Relaxed structures: Sr6ZnAl

In Sr6ZnAl, every Al atom was replaced by Ga or In. Each began in the structure of Sr6ZnAl, and the atoms and the lattice relaxed within its symmetry.

Sr6ZnAl (Cmmm), relaxed in PBEsol (GPAW):
{"group": "Cmmm", "cell": {"a": 7.922, "b": 20.321, "c": 3.986}, "sites": [["Al", "2b", 0, 0.5, 0], ["Sr", "4i", 0, 0.2514, 0], ["Sr", "8q", 0.2487, 0.0909, 0.5], ["Zn", "2a", 0, 0, 0]]}

Sr6ZnAl (Cmmm), relaxed in BEEF-vdW (VASP):
{"group": "Cmmm", "cell": {"a": 8.103, "b": 20.7, "c": 4.076}, "sites": [["Al", "2b", 0, 0.5, 0], ["Sr", "4i", 0, 0.2505, 0], ["Sr", "8q", 0.2477, 0.409, 0.5], ["Zn", "2a", 0, 0, 0]]}

Sr6ZnAl (Cmmm), relaxed in LDA (SIESTA):
{"group": "Cmmm", "cell": {"a": 7.704, "b": 19.654, "c": 3.872}, "sites": [["Al", "2b", 0, 0.5, 0], ["Sr", "4i", 0, 0.252, 0], ["Sr", "8q", 0.2467, 0.0928, 0.5], ["Zn", "2a", 0, 0, 0]]}

Sr6ZnGa (Cmmm), relaxed in PBEsol (GPAW):
{"group": "Cmmm", "cell": {"a": 7.864, "b": 20.324, "c": 3.959}, "sites": [["Ga", "2b", 0, 0.5, 0], ["Sr", "4i", 0, 0.2497, 0], ["Sr", "8q", 0.2472, 0.4104, 0.5], ["Zn", "2a", 0, 0, 0]]}

Sr6ZnGa (Cmmm), relaxed in BEEF-vdW (VASP):
{"group": "Cmmm", "cell": {"a": 8.073, "b": 20.69, "c": 4.064}, "sites": [["Ga", "2b", 0, 0.5, 0], ["Sr", "4i", 0, 0.2494, 0], ["Sr", "8q", 0.246, 0.4097, 0.5], ["Zn", "2a", 0, 0, 0]]}

Sr6ZnGa (Cmmm), relaxed in LDA (SIESTA):
{"group": "Cmmm", "cell": {"a": 7.652, "b": 19.659, "c": 3.849}, "sites": [["Ga", "2b", 0, 0.5, 0], ["Sr", "4i", 0, 0.2501, 0], ["Sr", "8q", 0.2488, 0.4087, 0.5], ["Zn", "2a", 0, 0, 0]]}

Sr6ZnIn (Cmmm), relaxed in PBEsol (GPAW):
{"group": "Cmmm", "cell": {"a": 8.018, "b": 20.308, "c": 4.02}, "sites": [["In", "2b", 0, 0.5, 0], ["Sr", "4i", 0, 0.2525, 0], ["Sr", "8q", 0.2441, 0.0921, 0.5], ["Zn", "2a", 0, 0, 0]]}

Sr6ZnIn (Cmmm), relaxed in BEEF-vdW (VASP):
{"group": "Cmmm", "cell": {"a": 8.257, "b": 20.699, "c": 4.127}, "sites": [["In", "2b", 0, 0.5, 0], ["Sr", "4i", 0, 0.2523, 0], ["Sr", "8q", 0.2444, 0.0932, 0.5], ["Zn", "2a", 0, 0, 0]]}

Sr6ZnIn (Cmmm), relaxed in LDA (SIESTA):
{"group": "Cmmm", "cell": {"a": 7.8, "b": 19.581, "c": 3.909}, "sites": [["In", "2b", 0, 0.5, 0], ["Sr", "4i", 0, 0.2534, 0], ["Sr", "8q", 0.2418, 0.0941, 0.5], ["Zn", "2a", 0, 0, 0]]}
